Relaxed structures: Ta2W3S8Se2

Sheets with different numbers of layers were taken from layered Ta2W3S8Se2, stacked as in the bulk. Each sheet stands free in vacuum, and its atoms and in-plane lattice relaxed.

Ta2W3S8Se2 (Cm), relaxed in rVV10:
{"group": "Cm", "cell": {"a": 12.644, "b": 3.303, "c": 14.706, "beta": 105.82}, "sites": [["S", "2a", 0.0176, 0, 0.2875], ["S", "2a", 0.1168, 0.5, 0.4894], ["S", "2a", 0.1485, 0.5, 0.0461], ["S", "2a", 0.2154, 0, 0.6828], ["S", "2a", 0.2487, 0, 0.2512], ["S", "2a", 0.3538, 0.5, 0.453], ["S", "2a", 0.4117, 0, 0.0817], ["S", "2a", 0.449, 0, 0.6477], ["Se", "2a", 0.0566, 0, 0.8459], ["Se", "2a", 0.3063, 0.5, 0.8845], ["Ta", "2a", 0.0954, 0.5, 0.1947], ["Ta", "2a", 0.2027, 0, 0.4061], ["W", "2a", 0.3005, 0.5, 0.6015], ["W", "2a", 0.3965, 0, 0.7949], ["W", "2a", 0.4997, 0.5, 0.0018]]}

A sheet of Ta2W3S8Se2 (Cm), 1 layer, relaxed in r2SCAN+D3(BJ):
15
Lattice="3.259 -0.0001 0 -1.6288 14.1282 0 0 0 16.365" pbc="T T F"
Se -0.004 13.225 6.514
S -0.004 1.881 6.608
S -0.004 7.676 6.615
S 1.626 10.419 6.639
S 1.625 4.812 6.663
W 1.625 1.016 8.184
Ta -0.004 3.709 8.184
Ta 1.626 6.758 8.184
W -0.004 9.517 8.184
W 1.626 12.251 8.184
S 1.625 4.812 9.705
S 1.626 10.419 9.73
S -0.004 1.881 9.76
S -0.004 7.676 9.754
Se -0.004 13.225 9.855

A sheet of Ta2W3S8Se2 (Cm), 1 layer, relaxed in rVV10:
15
Lattice="3.2998 -0.0001 0 -1.6493 14.3063 0 0 0 16.365" pbc="T T F"
Se -0.004 13.393 6.481
S -0.004 1.91 6.587
S 1.646 4.87 6.639
S -0.004 7.769 6.592
S 1.646 10.548 6.615
W 1.646 1.033 8.184
Ta -0.004 3.768 8.184
Ta 1.646 6.837 8.184
W -0.004 9.634 8.184
W 1.646 12.403 8.184
S 1.646 4.87 9.729
S -0.004 1.91 9.782
S -0.004 7.769 9.776
S 1.646 10.548 9.754
Se -0.004 13.393 9.888

A sheet of Ta2W3S8Se2 (Cm), 2 layers, relaxed in r2SCAN+D3(BJ):
30
Lattice="3.2581 -0.0001 0 -1.6282 14.1295 0 0 0 22.604" pbc="T T F"
Se -0.006 13.235 6.512
S -0.007 1.901 6.617
S -0.006 7.676 6.644
S 1.623 4.825 6.682
S 1.623 10.411 6.653
W 1.622 1.026 8.188
Ta -0.006 3.729 8.202
Ta 1.622 6.764 8.219
W -0.006 9.521 8.208
W 1.623 12.254 8.182
S 1.623 4.813 9.73
S 1.623 10.433 9.742
S -0.007 1.892 9.76
S -0.006 7.684 9.784
Se -0.006 13.231 9.836
Se -0.006 0.094 12.771
S 1.623 2.878 12.833
S 1.624 8.678 12.835
S -0.005 5.811 12.868
S -0.005 11.42 12.877
W -0.006 2.019 14.413
Ta 1.624 4.72 14.39
Ta -0.006 7.753 14.397
W 1.624 10.513 14.412
W -0.005 13.246 14.429
S -0.005 5.808 15.917
S 1.623 2.897 15.98
S 1.624 8.665 15.972
S -0.005 11.408 15.964
Se -0.006 0.102 16.094

A sheet of Ta2W3S8Se2 (Cm), 2 layers, relaxed in rVV10:
30
Lattice="3.3016 -0.0002 0 -1.6503 14.3216 0 0 0 22.604" pbc="T T F"
Se -0.006 13.418 6.462
S -0.007 1.936 6.583
S 1.645 4.89 6.642
S -0.006 7.776 6.609
S 1.644 10.549 6.614
W 1.644 1.046 8.173
Ta -0.006 3.799 8.188
Ta 1.644 6.849 8.206
W -0.006 9.648 8.193
W 1.644 12.418 8.163
S 1.645 4.876 9.743
S 1.644 10.573 9.75
S -0.007 1.927 9.765
S -0.006 7.785 9.793
Se -0.006 13.412 9.849
Se -0.006 0.096 12.757
S 1.645 2.923 12.83
S 1.645 8.789 12.824
S -0.006 5.884 12.856
S -0.006 11.571 12.867
W -0.006 2.049 14.43
Ta 1.645 4.801 14.406
Ta -0.006 7.849 14.409
W 1.645 10.65 14.425
W -0.006 13.421 14.446
S 1.645 2.941 16.015
S -0.006 5.884 15.957
S 1.645 8.777 16.007
S -0.006 11.556 16.002
Se -0.006 0.103 16.144
